Crystal record: BaAgSi2P3 (P21/m)

This crystal was modelled from BaCuSi2P3 (P21/m) by replacing Cu by Ag.

How was it computed?
The geometry is from r2SCAN (our DFT code, 500 eV cutoff) under symmetry constraints. Single-point runs followed with the hybrid HSE06 (our DFT code). Values from PBEsol (our DFT code) follow a separate relaxation.

Computing times, on virtual CPUs of a shared AMD EPYC server
Method | k-points | One run
r2SCAN (our DFT code) | 6×3×4 | 90 s on 1 CPU
PBEsol (our DFT code) | 6×3×4 | 40 s on 1 CPU
MS2 (VASP) | 6×3×4 | not given
TASK (VASP) | 6×3×4 | not given
HSEsol (our DFT code) | 3×2×2 | 75 s on 1 CPU
HSE06 (our DFT code) | 3×2×2 | 73 s on 1 CPU
One run is the wall time to compute the 14-atom cell from scratch, at fixed geometry with those k-points, plus any analysis of its bands, orbitals and charges, which differs between methods.

The formation energy's elemental references include orthorhombic P.

What does the calculation predict?
Property | Method and value
Band gap (eV) | r2SCAN gives 1.25, HSE06 gives 1.54, PBEsol gives 0.76
Formation energy (eV/atom) | r2SCAN gives −0.532, PBEsol gives −0.468
Volume per atom (Å³) | r2SCAN gives 23.26, PBEsol gives 22.03
Mean static permittivity | r2SCAN gives 15.0, PBEsol gives 17.9
Bulk modulus (GPa) | PBEsol gives 41

In r2SCAN the gap is indirect; the valence edge is mainly P p.

What is known of its stability?
At 0 K, r2SCAN finds no imaginary vibration at the zone centre.

Where are the atoms?
The crystal is monoclinic (P21/m). Its primitive cell in POSCAR format:
BaAgSi2P3
1.0
4.7037 0 -0.0236
0 10.4638 0
-2.3836 0 6.6287
Si P Ag Ba
4 6 2 2
Direct
0.2301 0.0558 0.5236
0.7699 0.9442 0.4764
0.7699 0.5558 0.4764
0.2301 0.4442 0.5236
0.8723 0.75 0.3686
0.1277 0.25 0.6314
0.3661 0.0396 0.2437
0.6339 0.9604 0.7563
0.6339 0.5396 0.7563
0.3661 0.4604 0.2437
0.3987 0.75 0.6174
0.6013 0.25 0.3826
0.1827 0.75 0.0222
0.8173 0.25 0.9778